Crystal record: FeSeO4 (Pmn21)

The starting structure is a calculated one from the Alexandria database (agm002173223).

The geometry is from HSE06 (420 eV cutoff) under symmetry constraints. Values from r2SCAN and the machine-learned potential SevenNet-l3i5 follow a separate relaxation.

Computing times, on virtual CPUs of a shared Intel Xeon server
Method | k-points | One run
HSE06 | 4×5×5 | 5.7 min on 4 CPUs
r2SCAN | 4×5×5 | 1.9 min on 2 CPUs
r2SCAN+rVV10 | 4×5×5 | 87 s on 4 CPUs
HSE12 | 3×3×3 | 2.9 min on 2 CPUs
SevenNet-l3i5 | n/a | 1.4 s on 1 CPU
PBEsol+DMFT (w2dynamics) | 8×8×6 | not given
One run is the wall time to compute the 12-atom cell from scratch, at fixed geometry with those k-points, plus any analysis of its bands, orbitals and charges, which differs between methods. Semilocal runs correct the energies, forces and stresses of HSE12 for a coarse k-mesh, and a single run's time leaves them out. DMFT's k-points and times are for primitive cells, which can have fewer atoms, and one run covers its bands and all the iterations of its loop.

Bulk FeSeO4 was computed with parallel spins. At its relaxed geometry under PBEsol, the lower of two antiparallel starts ends about 25 meV per magnetic atom lower, so the moment, gap and stability given are not the ground state's.

The crystal is orthorhombic (Pmn21). Its primitive cell in extended XYZ format, in Å:
12
Lattice="6.1132 0 0 0 4.9885 0 0 0 4.8533" pbc="T T T"
O 0 3.215 3.238
O 3.057 1.773 0.811
O 0 1.536 1.11
O 3.057 3.453 3.537
O 1.278 0.84 3.376
O 1.779 4.148 0.949
O 4.835 0.84 3.376
O 4.335 4.148 0.949
Fe 0 4.642 0.011
Fe 3.057 0.346 2.438
Se 0 1.685 2.726
Se 3.057 3.303 0.299

Fe has 6 O at 2.07 to 2.29 Å; Se has 4 O at 1.61 to 1.66 Å.

Property | HSE06 | r2SCAN | SevenNet-l3i5
Band gap (eV) | 2.81 | 0.60 | n/a
Formation energy (eV/atom) | −0.971 | −0.901 | n/a
Spin moment per atom (μB) | 0.67 | 0.67 | n/a
Volume per atom (Å³) | 12.33 | 11.98 | 12.77
Bulk modulus (GPa) | n/a | n/a | 67
Harmonic-mean electron mass (m_e) | n/a | 0.425 | n/a

The hybrid HSE12 in a DFT program disagrees on the band gap, giving 3.58 eV. Dynamical mean-field theory (PBEsol+DMFT in w2dynamics; U = 7.2 eV and J = 0.82 eV on Fe d; a static U of 8 eV on O p and 3 eV on Se p) describes the paramagnet at 600 K. Such results depend on U and J, and a gap is typically 0.6 eV off. The paramagnet is an insulator, whose states are 94% Fe d just below the gap and 20% just above. It has a gap of about 2.3 eV and unscreened d moments of up to 3.9 μB.

At 0 K, PBEsol in a DFT program finds no imaginary vibration at the zone centre.